Relaxed structures: MgFe4Rh5

Films of MgFe4Rh5 with (110) faces were cut to different thicknesses. Each has the bulk's composition, and bare surfaces. The in-plane lattice was held at the bulk's, and all atoms relaxed.

MgFe4Rh5 (P4/mmm), spin-polarized, relaxed in r2SCAN:
{"group": "P4/mmm", "cell": {"a": 3.008, "c": 15.131}, "sites": [["Fe", "2g", 0, 0, 0.2022], ["Fe", "2g", 0, 0, 0.4012], ["Mg", "1a", 0, 0, 0], ["Rh", "1d", 0.5, 0.5, 0.5], ["Rh", "2h", 0.5, 0.5, 0.1105], ["Rh", "2h", 0.5, 0.5, 0.3037]]}

The (110) surface of MgFe4Rh5 (P4/mmm), 4.2 Å film, spin-polarized, relaxed in PBEsol:
20
Lattice="15.0371 0 0 0 4.2176 0 0 0 15.1087" pbc="T T F"
Mg 0 2.109 6.334
Fe 3.116 2.109 6.468
Fe 6.049 2.109 6.482
Fe 8.988 2.109 6.482
Fe 11.921 2.109 6.468
Rh 1.758 0 6.633
Rh 4.613 0 6.611
Rh 7.519 0 6.613
Rh 10.424 0 6.611
Rh 13.279 0 6.633
Rh 1.758 2.109 8.476
Rh 4.613 2.109 8.497
Rh 7.519 2.109 8.496
Rh 10.424 2.109 8.497
Rh 13.279 2.109 8.476
Fe 3.116 0 8.64
Fe 6.049 0 8.626
Fe 8.988 0 8.626
Fe 11.921 0 8.64
Mg 0 0 8.775

The (110) surface of MgFe4Rh5 (P4/mmm), 4.2 Å film, spin-polarized, relaxed in r2SCAN:
20
Lattice="15.129 0 0 0 4.2549 0 0 0 15.1087" pbc="T T F"
Mg 0 2.127 6.354
Fe 3.103 2.127 6.484
Fe 6.075 2.127 6.486
Fe 9.054 2.127 6.486
Fe 12.026 2.127 6.484
Rh 1.724 0 6.606
Rh 4.625 0 6.604
Rh 7.565 0 6.606
Rh 10.504 0 6.604
Rh 13.405 0 6.606
Rh 1.724 2.127 8.503
Rh 4.625 2.127 8.505
Rh 7.565 2.127 8.503
Rh 10.504 2.127 8.505
Rh 13.405 2.127 8.503
Fe 3.103 0 8.625
Fe 6.075 0 8.623
Fe 9.054 0 8.623
Fe 12.026 0 8.625
Mg 0 0 8.755

The (110) surface of MgFe4Rh5 (P4/mmm), 6.3 Å film, spin-polarized, relaxed in PBEsol:
30
Lattice="15.0371 0 0 0 4.2176 0 0 0 17.2174" pbc="T T F"
Mg 0 2.109 6.271
Fe 3.098 2.109 6.532
Fe 6.046 2.109 6.469
Fe 8.992 2.109 6.469
Fe 11.939 2.109 6.532
Rh 1.746 0 6.583
Rh 4.605 0 6.605
Rh 7.519 0 6.606
Rh 10.432 0 6.605
Rh 13.291 0 6.583
Mg 0 0 8.609
Fe 3.075 0 8.609
Fe 6.046 0 8.609
Fe 8.991 0 8.609
Fe 11.962 0 8.609
Rh 1.643 2.109 8.609
Rh 4.607 2.109 8.609
Rh 7.519 2.109 8.609
Rh 10.43 2.109 8.609
Rh 13.394 2.109 8.609
Rh 1.746 0 10.634
Rh 4.605 0 10.612
Rh 7.519 0 10.611
Rh 10.432 0 10.612
Rh 13.291 0 10.634
Fe 3.098 2.109 10.685
Fe 6.046 2.109 10.748
Fe 8.992 2.109 10.748
Fe 11.939 2.109 10.685
Mg 0 2.109 10.946

The (110) surface of MgFe4Rh5 (P4/mmm), 6.3 Å film, spin-polarized, relaxed in r2SCAN:
30
Lattice="15.129 0 0 0 4.2549 0 0 0 17.2174" pbc="T T F"
Mg 0 2.127 6.29
Fe 3.1 2.127 6.52
Fe 6.086 2.127 6.461
Fe 9.043 2.127 6.461
Fe 12.029 2.127 6.52
Rh 1.718 0 6.554
Rh 4.619 0 6.597
Rh 7.565 0 6.59
Rh 10.51 0 6.597
Rh 13.411 0 6.554
Mg 0 0 8.609
Fe 3.068 0 8.609
Fe 6.079 0 8.609
Fe 9.05 0 8.609
Fe 12.061 0 8.609
Rh 1.644 2.127 8.609
Rh 4.618 2.127 8.609
Rh 7.565 2.127 8.609
Rh 10.511 2.127 8.609
Rh 13.485 2.127 8.609
Rh 4.619 0 10.621
Rh 7.565 0 10.628
Rh 10.51 0 10.621
Rh 1.718 0 10.664
Rh 13.411 0 10.664
Fe 3.1 2.127 10.698
Fe 12.029 2.127 10.698
Fe 6.086 2.127 10.756
Fe 9.043 2.127 10.756
Mg 0 2.127 10.928

The (110) surface of MgFe4Rh5 (P4/mmm), 8.4 Å film, spin-polarized, relaxed in PBEsol:
40
Lattice="15.0371 0 0 0 4.2176 0 0 0 19.3261" pbc="T T F"
Mg 0 2.109 6.242
Fe 3.128 2.109 6.497
Fe 6.047 2.109 6.473
Fe 8.99 2.109 6.473
Fe 11.909 2.109 6.497
Rh 1.757 0 6.577
Rh 4.612 0 6.633
Rh 7.519 0 6.622
Rh 10.425 0 6.633
Rh 13.28 0 6.577
Mg 0 0 8.571
Fe 3.05 0 8.626
Fe 6.046 0 8.619
Fe 8.991 0 8.619
Fe 11.987 0 8.626
Rh 1.653 2.109 8.575
Rh 4.58 2.109 8.605
Rh 7.519 2.109 8.591
Rh 10.457 2.109 8.605
Rh 13.384 2.109 8.575
Rh 4.58 0 10.721
Rh 7.519 0 10.735
Rh 10.457 0 10.721
Fe 3.05 2.109 10.7
Fe 6.046 2.109 10.707
Fe 8.991 2.109 10.707
Fe 11.987 2.109 10.7
Rh 1.653 0 10.751
Rh 13.384 0 10.751
Mg 0 2.109 10.755
Rh 1.757 2.109 12.749
Rh 4.612 2.109 12.694
Rh 7.519 2.109 12.705
Rh 10.425 2.109 12.694
Rh 13.28 2.109 12.749
Fe 3.128 0 12.829
Fe 11.909 0 12.829
Fe 6.047 0 12.853
Fe 8.99 0 12.853
Mg 0 0 13.084

The (110) surface of MgFe4Rh5 (P4/mmm), 8.4 Å film, spin-polarized, relaxed in r2SCAN:
40
Lattice="15.129 0 0 0 4.2549 0 0 0 19.3261" pbc="T T F"
Mg 0 2.127 6.256
Fe 6.096 2.127 6.446
Fe 9.033 2.127 6.446
Rh 1.726 0 6.543
Rh 13.403 0 6.543
Fe 3.13 2.127 6.474
Fe 11.999 2.127 6.474
Rh 4.626 0 6.615
Rh 7.565 0 6.608
Rh 10.503 0 6.615
Mg 0 0 8.567
Fe 3.051 0 8.61
Fe 6.074 0 8.597
Fe 9.055 0 8.597
Fe 12.078 0 8.61
Rh 1.653 2.127 8.573
Rh 4.603 2.127 8.603
Rh 7.565 2.127 8.603
Rh 10.526 2.127 8.603
Rh 13.476 2.127 8.573
Rh 4.603 0 10.723
Rh 7.565 0 10.723
Rh 10.526 0 10.723
Fe 3.051 2.127 10.717
Fe 6.074 2.127 10.729
Fe 9.055 2.127 10.729
Fe 12.078 2.127 10.717
Rh 1.653 0 10.753
Rh 13.476 0 10.753
Mg 0 2.127 10.759
Rh 4.626 2.127 12.711
Rh 7.565 2.127 12.718
Rh 10.503 2.127 12.711
Rh 1.726 2.127 12.783
Rh 13.403 2.127 12.783
Fe 3.13 0 12.852
Fe 6.096 0 12.88
Fe 9.033 0 12.88
Fe 11.999 0 12.852
Mg 0 0 13.071
